Hf6GaSb2 (P-62m)

The starting structure is a calculated one, made by putting other elements into a structure from the Materials Project or the Crystallography Open Database and relaxing it with the learned potential PET-OMat.

We optimised the atoms and lattice with plane-wave r2SCAN in our DFT code, keeping the symmetry. For comparison we relaxed it with PBEsol (our DFT code) and the machine-learned potential MACE-MPA-0.

Computing times, on virtual CPUs of a shared AMD EPYC server
Method | k-points | One run
r2SCAN (our DFT code) | 5×5×9 | 85 s on 1 CPU
r2SCAN (VASP) | 5×5×9 | not given
PBEsol (our DFT code) | 5×5×9 | 50 s on 1 CPU
r2SCAN-L (VASP) | 5×5×9 | not given
r2SCAN+D3(BJ)-ATM (our DFT code) | 5×5×9 | 53 s on 1 CPU
HSE06 (our DFT code) | 5×5×9 | 61 s on 12 CPUs
MACE-MPA-0 | n/a | under 1 s on 1 CPU
One run is the wall time to compute the 9-atom cell from scratch, at fixed geometry with those k-points, plus any analysis of its bands, orbitals and charges, which differs between methods.

The density of states is a broadened average over interpolated bands, and can be 20% or more from the value at the Fermi level itself.

data_Hf6GaSb2
_symmetry_space_group_name_H-M 'P-62m'
_symmetry_Int_Tables_number 189
_cell_length_a 7.516
_cell_length_b 7.516
_cell_length_c 3.879
_cell_angle_alpha 90
_cell_angle_beta 90
_cell_angle_gamma 120
loop_
_atom_site_label
_atom_site_fract_x
_atom_site_fract_y
_atom_site_fract_z
Ga1 0 0 0
Sb1 0.3333 0.6667 0.5
Hf1 0 0.3999 0
Hf2 0 0.7565 0.5

Property | r2SCAN | PBEsol | MACE-MPA-0
Formation energy (eV/atom) | −0.570 | −0.542 | −0.459
Volume per atom (Å³) | 21.08 | 20.59 | 20.99
Bulk modulus (GPa) | n/a | 131 | 122
Density of states at E_F (states/eV per atom) | 0.31 | 0.32 | n/a
Shear modulus (GPa) | n/a | 65 | 52
Debye temperature from elasticity (K) | n/a | 278 | 251
Highest phonon at Γ (cm⁻¹) | n/a | 274 | 207

It has no band gap in r2SCAN, and the states at the Fermi level are mainly Hf d. It has none in HSE06 either.

At 0 K, PBEsol finds no imaginary vibration at the zone centre.